Sc3TiGa2Co6 (Immm)

Sc3TiGa2Co6 was derived from ScTiCo2 (Fm-3m) by replacing 66.7% of the Ti by Ga in an ordered pattern.

r2SCAN: meta-GGA DFT, gave the structure
HSE06: hybrid DFT, relaxed for itself
PBEsol: plane-wave DFT, relaxed for itself

Computing times, on virtual CPUs of a shared AMD EPYC server
Method | k-points | One run
r2SCAN | 8×8×8 | 2.7 min on 1 CPU
PBEsol | 8×8×8 | 1.8 min on 1 CPU
HSE06 | 8×8×8 | 99 s on 16 CPUs
PBEsol+DMFT (w2dynamics) | 8×8×8 | not given
One run is the wall time to compute the 12-atom cell from scratch, at fixed geometry with those k-points, plus any analysis of its bands, orbitals and charges, which differs between methods. DMFT's k-points and times are for primitive cells, which can have fewer atoms, and one run covers its bands and all the iterations of its loop.

The properties listed below are for a state with no moment on Co. HSE06 tends to make a metal's bands too wide and its moments too large, so a GGA is often nearer to measurement. The density of states is a broadened average over interpolated bands, and can be 20% or more from the value at the Fermi level itself.

Property | r2SCAN | HSE06 | PBEsol
Formation energy (eV/atom) | −0.324 | −0.229 | −0.442
Volume per atom (Å³) | 13.21 | 13.17 | 12.97
Bulk modulus (GPa) | n/a | n/a | 163
Density of states within 0.4 eV of E_F (states/eV per atom) | 0.55 | 0.39 | 0.57
Shear modulus (GPa) | n/a | n/a | 70
Debye temperature from elasticity (K) | n/a | n/a | 441

It has no band gap in r2SCAN, and the states at the Fermi level are mainly Co d. It has none in HSE06 either. Dynamical mean-field theory (PBEsol+DMFT in w2dynamics; U = 7.3 eV and J = 0.88 eV on Co d; U = 3.7 eV and J = 0.57 eV on Ti d) describes the paramagnet at 600 K. Such results depend on U and J. The paramagnet is a Fermi liquid. It has a mass enhancement of 1.5 and no large unscreened d moment.

At 0 K, r2SCAN finds no imaginary vibration at the zone centre. Its r2SCAN energy of mixing from ScTiCo2 and ScGaCo2 in the Fm-3m structure is +42 meV/atom.

The crystal is orthorhombic (Immm). Its primitive cell in extended XYZ format, in Å:
12
Lattice="0 -2.9645 2.9645 -6.0026 0 0 3.0013 -2.9709 -5.9354" pbc="T T T"
Sc 0 -0.075 -0.075
Sc 0 -2.969 -2.969
Sc -3.001 -2.892 0.073
Ga 0 -2.991 -0.027
Ga 0 -5.911 -2.946
Ti -3.001 -2.969 -2.969
Co -1.574 -4.451 -1.487
Co -4.459 -1.53 -1.53
Co 1.544 -4.407 -4.407
Co -1.544 -4.407 -4.407
Co 1.574 -4.451 -1.487
Co -1.544 -1.53 -1.53